Relaxed structures: MgH2O2

In a sheet of MgH2O2, one Mg atom in 7 was replaced by Li or Cd. All runs used one cell of 35 atoms, in which the atoms and the in-plane lattice relaxed.

A sheet of MgH2O2, relaxed in PBEsol (VASP):
35
Lattice="7.8435 2.7171 0 -6.2748 5.4341 0 0 0 17.0247" pbc="T T F"
H 1.569 0.906 6.514
H -3.137 3.623 6.514
H 0 3.623 6.514
H 3.137 3.623 6.514
H 6.275 3.623 6.514
H -1.569 6.34 6.514
H 1.569 6.34 6.514
O 1.569 0.906 7.482
O -3.137 3.623 7.482
O 0 3.623 7.482
O 3.137 3.623 7.482
O 6.275 3.623 7.482
O -1.569 6.34 7.482
O 1.569 6.34 7.482
Mg 0 0 8.512
Mg -1.569 2.717 8.512
Mg 1.569 2.717 8.512
Mg 4.706 2.717 8.512
Mg -3.137 5.434 8.512
Mg 0 5.434 8.512
Mg 3.137 5.434 8.512
O 0 1.811 9.543
O 3.137 1.811 9.543
O -4.706 4.528 9.543
O -1.569 4.528 9.543
O 1.569 4.528 9.543
O 4.706 4.528 9.543
O 0 7.246 9.543
H 0 1.811 10.51
H 3.137 1.811 10.51
H -4.706 4.528 10.51
H -1.569 4.528 10.51
H 1.569 4.528 10.51
H 4.706 4.528 10.51
H 0 7.246 10.51

Li substituting for Mg in a sheet of MgH2O2, 1 in 7, spin-polarized, relaxed in PBEsol (VASP):
35
Lattice="7.8139 2.7068 0 -6.2512 5.4137 0 0 0 17.0247" pbc="T T F"
H 1.541 0.892 6.488
H -3.143 3.595 6.511
H 0.021 3.601 6.511
H 3.126 3.609 6.532
H 6.271 3.596 6.488
H -1.566 6.338 6.511
H 1.565 6.34 6.488
O 1.612 0.93 7.453
O -3.128 3.606 7.479
O 0.004 3.608 7.479
O 3.126 3.609 7.5
O 6.202 3.638 7.453
O -1.564 6.32 7.479
O 1.563 6.259 7.453
Li 0 0 8.512
Mg -1.55 2.687 8.507
Mg 1.552 2.685 8.517
Mg 4.712 2.708 8.517
Mg -3.15 5.412 8.507
Mg 0.011 5.435 8.507
Mg 3.112 5.434 8.517
O 3.127 1.801 9.546
O -1.563 4.511 9.525
O 1.559 4.512 9.546
O 4.691 4.515 9.546
O 0 1.861 9.572
O -4.64 4.483 9.572
O -0.049 7.19 9.572
H -0.002 1.78 10.537
H 3.129 1.782 10.514
H -4.708 4.525 10.537
H -1.563 4.511 10.493
H 1.542 4.52 10.514
H 4.706 4.525 10.514
H 0.022 7.229 10.537

Cd substituting for Mg in a sheet of MgH2O2, 1 in 7, relaxed in PBEsol (VASP):
35
Lattice="7.9763 2.7631 0 -6.3811 5.5262 0 0 0 17.0247" pbc="T T F"
H 1.67 0.973 6.476
H -3.186 3.673 6.52
H 0.008 3.693 6.52
H 3.191 3.684 6.535
H 6.299 3.723 6.476
H -1.607 6.449 6.52
H 1.603 6.357 6.476
O 1.746 1.015 7.44
O 6.224 3.767 7.44
O 1.602 6.27 7.44
O -3.209 3.715 7.487
O -0.018 3.653 7.487
O 3.191 3.684 7.503
O -1.559 6.448 7.487
Cd 0 0 8.512
Mg 4.744 2.749 8.515
Mg -1.629 2.792 8.51
Mg 1.604 2.806 8.515
Mg -3.149 5.54 8.51
Mg -0.009 5.483 8.51
Mg 3.224 5.497 8.515
O 3.154 1.842 9.538
O -1.595 4.605 9.522
O 1.613 4.637 9.538
O 4.804 4.574 9.538
O -0.006 2.019 9.584
O -4.629 4.522 9.584
O -0.15 7.274 9.584
H 3.203 1.84 10.505
H -0.008 1.932 10.549
H -4.704 4.567 10.549
H -1.595 4.605 10.49
H 1.587 4.596 10.505
H 4.782 4.617 10.505
H -0.074 7.317 10.549
